Relaxed structures: MgScInAl

In MgScInAl, every Mg atom was replaced by Li or Ag. Each began in the structure of MgScInAl, and the atoms and the lattice relaxed within its symmetry.

MgScInAl (Pmmm), relaxed in PBEsol (Quantum ESPRESSO):
{"group": "Pmmm", "cell": {"a": 4.236, "b": 4.291, "c": 4.345}, "sites": [["Al", "1f", 0.5, 0.5, 0], ["In", "1d", 0.5, 0, 0.5], ["Mg", "1g", 0, 0.5, 0.5], ["Sc", "1a", 0, 0, 0]]}

MgScInAl (Pmmm), relaxed in AM05 (VASP):
{"group": "Pmmm", "cell": {"a": 4.245, "b": 4.292, "c": 4.348}, "sites": [["Al", "1f", 0.5, 0.5, 0], ["In", "1d", 0.5, 0, 0.5], ["Mg", "1g", 0, 0.5, 0.5], ["Sc", "1a", 0, 0, 0]]}

MgScInAl (Pmmm), relaxed in SCAN+rVV10 (VASP):
{"group": "Pmmm", "cell": {"a": 4.235, "b": 4.308, "c": 4.36}, "sites": [["Al", "1f", 0.5, 0.5, 0], ["In", "1d", 0.5, 0, 0.5], ["Mg", "1g", 0, 0.5, 0.5], ["Sc", "1a", 0, 0, 0]]}

LiScInAl (Pmmm), relaxed in PBEsol (Quantum ESPRESSO):
{"group": "Pmmm", "cell": {"a": 3.611, "b": 4.516, "c": 4.642}, "sites": [["Al", "1f", 0.5, 0.5, 0], ["In", "1d", 0.5, 0, 0.5], ["Li", "1g", 0, 0.5, 0.5], ["Sc", "1a", 0, 0, 0]]}

LiScInAl (Pmmm), relaxed in AM05 (VASP):
{"group": "Pmmm", "cell": {"a": 3.623, "b": 4.518, "c": 4.643}, "sites": [["Al", "1f", 0.5, 0.5, 0], ["In", "1d", 0.5, 0, 0.5], ["Li", "1g", 0, 0.5, 0.5], ["Sc", "1a", 0, 0, 0]]}

LiScInAl (Pmmm), relaxed in SCAN+rVV10 (VASP):
{"group": "Pmmm", "cell": {"a": 3.617, "b": 4.547, "c": 4.66}, "sites": [["Al", "1f", 0.5, 0.5, 0], ["In", "1d", 0.5, 0, 0.5], ["Li", "1g", 0, 0.5, 0.5], ["Sc", "1a", 0, 0, 0]]}

AgScInAl (Pmmm), relaxed in PBEsol (Quantum ESPRESSO):
{"group": "Pmmm", "cell": {"a": 4.198, "b": 4.218, "c": 4.25}, "sites": [["Ag", "1g", 0, 0.5, 0.5], ["Al", "1f", 0.5, 0.5, 0], ["In", "1d", 0.5, 0, 0.5], ["Sc", "1a", 0, 0, 0]]}

AgScInAl (Pmmm), relaxed in AM05 (VASP):
{"group": "Pmmm", "cell": {"a": 4.198, "b": 4.219, "c": 4.256}, "sites": [["Ag", "1g", 0, 0.5, 0.5], ["Al", "1f", 0.5, 0.5, 0], ["In", "1d", 0.5, 0, 0.5], ["Sc", "1a", 0, 0, 0]]}

AgScInAl (Pmmm), relaxed in SCAN+rVV10 (VASP):
{"group": "Pmmm", "cell": {"a": 4.219, "b": 4.226, "c": 4.247}, "sites": [["Ag", "1d", 0.5, 0, 0.5], ["Al", "1g", 0, 0.5, 0.5], ["In", "1f", 0.5, 0.5, 0], ["Sc", "1a", 0, 0, 0]]}

AgScInAl (Pmmm), held on the lattice of MgScInAl, relaxed in r2SCAN (VASP):
{"group": "Pmmm", "cell": {"a": 4.268, "b": 4.319, "c": 4.376}, "sites": [["Ag", "1g", 0, 0.5, 0.5], ["Al", "1f", 0.5, 0.5, 0], ["In", "1d", 0.5, 0, 0.5], ["Sc", "1a", 0, 0, 0]]}

AgScInAl (Pmmm), held on the lattice of MgScInAl, relaxed in PBEsol (Quantum ESPRESSO):
{"group": "Pmmm", "cell": {"a": 4.236, "b": 4.292, "c": 4.344}, "sites": [["Ag", "1g", 0, 0.5, 0.5], ["Al", "1f", 0.5, 0.5, 0], ["In", "1d", 0.5, 0, 0.5], ["Sc", "1a", 0, 0, 0]]}

AgScInAl (Pmmm), held on the lattice of MgScInAl, relaxed in AM05 (VASP):
{"group": "Pmmm", "cell": {"a": 4.245, "b": 4.292, "c": 4.348}, "sites": [["Ag", "1g", 0, 0.5, 0.5], ["Al", "1f", 0.5, 0.5, 0], ["In", "1d", 0.5, 0, 0.5], ["Sc", "1a", 0, 0, 0]]}

AgScInAl (Pmmm), held on the lattice of MgScInAl, relaxed in SCAN+rVV10 (VASP):
{"group": "Pmmm", "cell": {"a": 4.235, "b": 4.309, "c": 4.359}, "sites": [["Ag", "1g", 0, 0.5, 0.5], ["Al", "1f", 0.5, 0.5, 0], ["In", "1d", 0.5, 0, 0.5], ["Sc", "1a", 0, 0, 0]]}
